Relaxed structures: Bi2O3

In Bi2O3, every Bi atom was replaced by As or Sb. Each began in the structure of Bi2O3, and the atoms and the lattice relaxed within its symmetry.

Bi2O3 (P-421c), relaxed in PBEsol:
{"group": "P-42_1c", "cell": {"a": 7.789, "c": 5.557}, "sites": [["Bi", "8e", 0.0232, 0.2577, 0.7663], ["O", "4d", 0, 0.5, 0.0941], ["O", "8e", 0.1854, 0.2109, 0.4618]]}

As2O3 (P-421c), unstable to distortion according to a learned potential, relaxed in r2SCAN:
{"group": "P-42_1c", "cell": {"a": 8.044, "c": 5.174}, "sites": [["As", "8e", 0.0567, 0.294, 0.797], ["O", "4d", 0, 0.5, 0.1908], ["O", "8e", 0.1574, 0.2598, 0.4917]]}

As2O3 (P-421c), unstable to distortion according to a learned potential, relaxed in PBEsol:
{"group": "P-42_1c", "cell": {"a": 7.916, "c": 5.135}, "sites": [["As", "8e", 0.0566, 0.2912, 0.791], ["O", "4d", 0, 0.5, 0.1669], ["O", "8e", 0.1582, 0.2519, 0.4803]]}

Sb2O3 (P-421c), relaxed in r2SCAN:
{"group": "P-42_1c", "cell": {"a": 8.093, "c": 5.465}, "sites": [["O", "4d", 0, 0.5, 0.1543], ["O", "8e", 0.1627, 0.2414, 0.468], ["Sb", "8e", 0.0504, 0.2758, 0.7869]]}

Sb2O3 (P-421c), relaxed in PBEsol:
{"group": "P-42_1c", "cell": {"a": 7.615, "c": 5.394}, "sites": [["O", "4d", 0, 0.5, 0.1276], ["O", "8e", 0.1707, 0.2188, 0.4533], ["Sb", "8e", 0.0423, 0.26, 0.775]]}
